Relaxed structures: VPO5

In VPO5, every P atom was replaced by N, As, Nb or Sb. Each began in the structure of VPO5, and the atoms and the lattice relaxed within its symmetry.

VPO5 (P4/nmm), relaxed in PBEsol+U+D3(BJ)-ATM (our DFT code):
{"group": "P4/nmm", "origin": 2, "cell": {"a": 6.174, "c": 4.197}, "sites": [["O", "2c", 0.25, 0.25, 0.2523], ["O", "8i", 0.0483, 0.75, 0.2166], ["P", "2a", 0.25, 0.75, 0], ["V", "2c", 0.25, 0.25, 0.8772]]}

VPO5 (P4/nmm), relaxed in vdW-DF2 (SIESTA):
{"group": "P4/nmm", "origin": 2, "cell": {"a": 6.319, "c": 4.283}, "sites": [["O", "2c", 0.25, 0.25, 0.2533], ["O", "8i", 0.0484, 0.75, 0.2178], ["P", "2a", 0.25, 0.75, 0], ["V", "2c", 0.25, 0.25, 0.8767]]}

VNO5 (P4/nmm), unstable to distortion according to a learned potential, relaxed in rVV10 (VASP) (doubtful: two programs disagree under rVV10):
{"group": "P4/nmm", "origin": 2, "cell": {"a": 5.952, "c": 4.123}, "sites": [["N", "2a", 0.25, 0.75, 0], ["O", "2c", 0.25, 0.25, 0.2984], ["O", "8i", 0.0649, 0.75, 0.2054], ["V", "2c", 0.25, 0.25, 0.9094]]}

VNO5 (P4/nmm), unstable to distortion according to a learned potential, relaxed in PBEsol+U+D3(BJ)-ATM (our DFT code):
{"group": "P4/nmm", "origin": 2, "cell": {"a": 5.848, "c": 4.156}, "sites": [["N", "2a", 0.25, 0.75, 0], ["O", "2c", 0.25, 0.25, 0.2928], ["O", "8i", 0.0653, 0.75, 0.2], ["V", "2c", 0.25, 0.25, 0.915]]}

VNO5 (P4/nmm), unstable to distortion according to a learned potential, relaxed in BEEF-vdW (VASP):
{"group": "P4/nmm", "origin": 2, "cell": {"a": 5.939, "c": 4.551}, "sites": [["N", "2a", 0.25, 0.75, 0], ["O", "2c", 0.25, 0.25, 0.2736], ["O", "8i", 0.0652, 0.75, 0.1858], ["V", "2c", 0.25, 0.25, 0.9276]]}

VNO5 (P4/nmm), unstable to distortion according to a learned potential, relaxed in vdW-DF2 (SIESTA):
{"group": "P4/nmm", "origin": 2, "cell": {"a": 6.029, "c": 4.317}, "sites": [["N", "2a", 0.25, 0.75, 0], ["O", "2c", 0.25, 0.25, 0.2917], ["O", "8i", 0.0628, 0.75, 0.2046], ["V", "2c", 0.25, 0.25, 0.9196]]}

VAsO5 (P4/nmm), unstable to distortion according to a learned potential, relaxed in rVV10 (VASP) (doubtful: two programs disagree under rVV10):
{"group": "P4/nmm", "origin": 2, "cell": {"a": 6.521, "c": 4.191}, "sites": [["As", "2a", 0.25, 0.75, 0], ["O", "2c", 0.25, 0.25, 0.2452], ["O", "8i", 0.0358, 0.75, 0.2433], ["V", "2c", 0.25, 0.25, 0.8609]]}

VAsO5 (P4/nmm), unstable to distortion according to a learned potential, relaxed in r2SCAN+D3(BJ) (our DFT code) (doubtful: two programs disagree under rVV10):
{"group": "P4/nmm", "origin": 2, "cell": {"a": 6.388, "c": 4.235}, "sites": [["As", "2a", 0.25, 0.75, 0], ["O", "2c", 0.25, 0.25, 0.2386], ["O", "8i", 0.0371, 0.75, 0.2342], ["V", "2c", 0.25, 0.25, 0.8677]]}

VAsO5 (P4/nmm), unstable to distortion according to a learned potential, relaxed in PBEsol+U+D3(BJ)-ATM (our DFT code):
{"group": "P4/nmm", "origin": 2, "cell": {"a": 6.39, "c": 4.216}, "sites": [["As", "2a", 0.25, 0.75, 0], ["O", "2c", 0.25, 0.25, 0.2404], ["O", "8i", 0.0368, 0.75, 0.2382], ["V", "2c", 0.25, 0.25, 0.8661]]}

VAsO5 (P4/nmm), unstable to distortion according to a learned potential, relaxed in BEEF-vdW (VASP):
{"group": "P4/nmm", "origin": 2, "cell": {"a": 6.485, "c": 4.657}, "sites": [["As", "2a", 0.25, 0.75, 0], ["O", "2c", 0.25, 0.25, 0.22], ["O", "8i", 0.037, 0.75, 0.2201], ["V", "2c", 0.25, 0.25, 0.8794]]}

VAsO5 (P4/nmm), unstable to distortion according to a learned potential, relaxed in vdW-DF2 (SIESTA):
{"group": "P4/nmm", "origin": 2, "cell": {"a": 6.582, "c": 4.401}, "sites": [["As", "2a", 0.25, 0.75, 0], ["O", "2c", 0.25, 0.25, 0.2362], ["O", "8i", 0.0352, 0.75, 0.2408], ["V", "2c", 0.25, 0.25, 0.8692]]}

VNbO5 (P4/nmm), relaxed in rVV10 (VASP) (doubtful: two programs disagree under rVV10):
{"group": "P4/nmm", "origin": 2, "cell": {"a": 6.856, "c": 4.025}, "sites": [["Nb", "2a", 0.25, 0.75, 0], ["O", "2c", 0.25, 0.25, 0.2329], ["O", "8i", 0.0231, 0.75, 0.2569], ["V", "2c", 0.25, 0.25, 0.8277]]}

VNbO5 (P4/nmm), relaxed in r2SCAN+D3(BJ) (our DFT code) (doubtful: two programs disagree under rVV10):
{"group": "P4/nmm", "origin": 2, "cell": {"a": 6.745, "c": 4.083}, "sites": [["Nb", "2a", 0.25, 0.75, 0], ["O", "2c", 0.25, 0.25, 0.2272], ["O", "8i", 0.0225, 0.75, 0.2515], ["V", "2c", 0.25, 0.25, 0.8376]]}

VNbO5 (P4/nmm), relaxed in PBEsol+U+D3(BJ)-ATM (our DFT code):
{"group": "P4/nmm", "origin": 2, "cell": {"a": 6.755, "c": 3.981}, "sites": [["Nb", "2a", 0.25, 0.75, 0], ["O", "2c", 0.25, 0.25, 0.2326], ["O", "8i", 0.0227, 0.75, 0.2563], ["V", "2c", 0.25, 0.25, 0.8303]]}

VNbO5 (P4/nmm), relaxed in BEEF-vdW (VASP):
{"group": "P4/nmm", "origin": 2, "cell": {"a": 6.794, "c": 4.585}, "sites": [["Nb", "2a", 0.25, 0.75, 0], ["O", "2c", 0.25, 0.25, 0.2102], ["O", "8i", 0.0237, 0.75, 0.2276], ["V", "2c", 0.25, 0.25, 0.8605]]}

VNbO5 (P4/nmm), relaxed in vdW-DF2 (SIESTA):
{"group": "P4/nmm", "origin": 2, "cell": {"a": 6.899, "c": 4.272}, "sites": [["Nb", "2a", 0.25, 0.75, 0], ["O", "2c", 0.25, 0.25, 0.2249], ["O", "8i", 0.023, 0.75, 0.2476], ["V", "2c", 0.25, 0.25, 0.8429]]}

VSbO5 (P4/nmm), unstable to distortion according to a learned potential, relaxed in rVV10 (VASP) (doubtful: it relaxed to a cell whose proportions differ from the given one's by over 8%):
{"group": "P4/nmm", "origin": 2, "cell": {"a": 6.877, "c": 4.019}, "sites": [["O", "2c", 0.25, 0.25, 0.2323], ["O", "8i", 0.0217, 0.75, 0.2728], ["Sb", "2a", 0.25, 0.75, 0], ["V", "2c", 0.25, 0.25, 0.829]]}

VSbO5 (P4/nmm), unstable to distortion according to a learned potential, relaxed in r2SCAN+D3(BJ) (our DFT code) (doubtful: two programs disagree under rVV10):
{"group": "P4/nmm", "origin": 2, "cell": {"a": 6.745, "c": 4.063}, "sites": [["O", "2c", 0.25, 0.25, 0.227], ["O", "8i", 0.0222, 0.75, 0.2634], ["Sb", "2a", 0.25, 0.75, 0], ["V", "2c", 0.25, 0.25, 0.8378]]}

VSbO5 (P4/nmm), unstable to distortion according to a learned potential, relaxed in PBEsol+U+D3(BJ)-ATM (our DFT code) (doubtful: it relaxed to a cell whose proportions differ from the given one's by over 8%):
{"group": "P4/nmm", "origin": 2, "cell": {"a": 6.765, "c": 3.959}, "sites": [["O", "2c", 0.25, 0.25, 0.2322], ["O", "8i", 0.0219, 0.75, 0.2717], ["Sb", "2a", 0.25, 0.75, 0], ["V", "2c", 0.25, 0.25, 0.83]]}

VSbO5 (P4/nmm), unstable to distortion according to a learned potential, relaxed in BEEF-vdW (VASP):
{"group": "P4/nmm", "origin": 2, "cell": {"a": 6.798, "c": 4.604}, "sites": [["O", "2c", 0.25, 0.25, 0.2061], ["O", "8i", 0.0229, 0.75, 0.242], ["Sb", "2a", 0.25, 0.75, 0], ["V", "2c", 0.25, 0.25, 0.8597]]}

VSbO5 (P4/nmm), unstable to distortion according to a learned potential, relaxed in vdW-DF2 (SIESTA):
{"group": "P4/nmm", "origin": 2, "cell": {"a": 6.934, "c": 4.288}, "sites": [["O", "2c", 0.25, 0.25, 0.2201], ["O", "8i", 0.0206, 0.75, 0.2695], ["Sb", "2a", 0.25, 0.75, 0], ["V", "2c", 0.25, 0.25, 0.8416]]}

VAsO5 (P4/nmm), held on the lattice of VPO5, relaxed in rVV10 (VASP) (doubtful: two programs disagree under rVV10):
{"group": "P4/nmm", "origin": 2, "cell": {"a": 6.269, "c": 4.158}, "sites": [["As", "2a", 0.25, 0.75, 0], ["O", "2c", 0.25, 0.25, 0.2428], ["O", "8i", 0.0387, 0.75, 0.2599], ["V", "2c", 0.25, 0.25, 0.8548]]}

VAsO5 (P4/nmm), held on the lattice of VPO5, relaxed in r2SCAN+D3(BJ) (our DFT code) (doubtful: two programs disagree under rVV10):
{"group": "P4/nmm", "origin": 2, "cell": {"a": 6.173, "c": 4.205}, "sites": [["As", "2a", 0.25, 0.75, 0], ["O", "2c", 0.25, 0.25, 0.2373], ["O", "8i", 0.0396, 0.75, 0.2488], ["V", "2c", 0.25, 0.25, 0.8628]]}

VAsO5 (P4/nmm), held on the lattice of VPO5, relaxed in PBEsol+U+D3(BJ)-ATM (our DFT code):
{"group": "P4/nmm", "origin": 2, "cell": {"a": 6.174, "c": 4.196}, "sites": [["As", "2a", 0.25, 0.75, 0], ["O", "2c", 0.25, 0.25, 0.2386], ["O", "8i", 0.0394, 0.75, 0.2526], ["V", "2c", 0.25, 0.25, 0.8617]]}

VAsO5 (P4/nmm), held on the lattice of VPO5, relaxed in BEEF-vdW (VASP):
{"group": "P4/nmm", "origin": 2, "cell": {"a": 6.248, "c": 4.571}, "sites": [["As", "2a", 0.25, 0.75, 0], ["O", "2c", 0.25, 0.25, 0.2203], ["O", "8i", 0.0398, 0.75, 0.2376], ["V", "2c", 0.25, 0.25, 0.8722]]}

VAsO5 (P4/nmm), held on the lattice of VPO5, relaxed in vdW-DF2 (SIESTA):
{"group": "P4/nmm", "origin": 2, "cell": {"a": 6.319, "c": 4.283}, "sites": [["As", "2a", 0.25, 0.75, 0], ["O", "2c", 0.25, 0.25, 0.2368], ["O", "8i", 0.0384, 0.75, 0.2599], ["V", "2c", 0.25, 0.25, 0.8588]]}
